Relaxed structures from a DFT study of interstitial W in HfZrO4 (Cmmm)

They can include metastable forms and reference structures, such as a clean host or a free molecule. Learned potentials proposed many of the starting structures, and made any amorphous part.

A periodic cell (Hf12O48WZr12, charge -3, atomic moments summing to 0.8 μB), relaxed in r2SCAN:
73
Lattice="6.855 -6.8707 0 -6.855 -6.8707 0 0 0 -9.7154" pbc="T T T"
O -1.338 -10.242 -9.666
Hf 0.009 -6.823 -9.651
O 1.382 -3.41 -9.692
O 2.063 -6.868 -9.645
O -2.084 -6.668 -9.49
O 0.038 -12.382 -8.092
Zr 0.029 -10.26 -8.101
O -3.431 -8.991 -8.113
O 3.488 -9.005 -8.135
O 0.011 -8.151 -8.079
Zr -3.496 -6.894 -8.071
Zr 3.467 -6.893 -8.125
O 0.004 -5.487 -8.068
O -3.48 -4.755 -8.106
O 3.495 -4.769 -8.089
Zr 0.017 -3.364 -8.103
O 0.058 -1.286 -8.106
Hf -3.344 -10.309 -6.482
O 1.401 -10.255 -6.501
O -1.304 -10.209 -6.475
O -4.805 -6.887 -6.455
O 2.104 -6.865 -6.523
O 4.811 -6.933 -6.518
Hf 6.827 -6.86 -6.459
Hf -3.411 -3.431 -6.515
O -1.31 -3.37 -6.49
O 1.389 -3.405 -6.492
O -2.08 -6.968 -6.449
Hf 0.015 -6.802 -6.44
O -3.377 -4.856 -5.003
O 0.038 -12.398 -4.894
O 0.279 -8.101 -4.853
O -0.071 -5.471 -4.895
O 3.512 -4.765 -4.939
Zr 0.069 -3.4 -4.877
Zr 0.098 -10.252 -4.782
O 3.511 -9.104 -4.834
O -3.437 -9.037 -4.821
Zr -3.509 -6.975 -4.841
Zr 3.462 -6.934 -4.819
O 0.036 -1.286 -4.82
O -2.109 -6.75 -3.356
O 2.015 -6.423 -3.393
O -1.365 -10.381 -3.274
W 1.849 -8.579 -3.309
Hf -3.249 -3.831 -3.264
O 1.383 -3.446 -3.251
Hf 0.048 -13.59 -3.194
O 1.5 -10.682 -3.186
O -4.705 -6.849 -3.159
O 4.842 -6.761 -3.215
Hf 3.462 -3.604 -3.249
O -1.252 -3.489 -3.223
Hf -0.054 -6.774 -3.105
O 3.369 -9.136 -1.774
Zr 0.012 -9.988 -1.706
O -3.441 -9.061 -1.651
Zr 3.309 -6.953 -1.717
O 0.021 -12.339 -1.573
O 3.422 -4.79 -1.575
Zr 0.086 -3.349 -1.604
O 0.038 -1.271 -1.643
O -0.863 -7.962 -1.468
Zr -3.12 -7.04 -1.544
O 0.059 -5.463 -1.519
O -3.259 -4.886 -1.532
Hf 0.014 -13.657 -0.036
Hf -3.366 -10.355 0
O 1.381 -10.176 -0.012
O -4.714 -6.933 -0.048
O 4.801 -6.933 -0.023
Hf -3.428 -3.477 -0.023
O -1.321 -3.354 -0.02
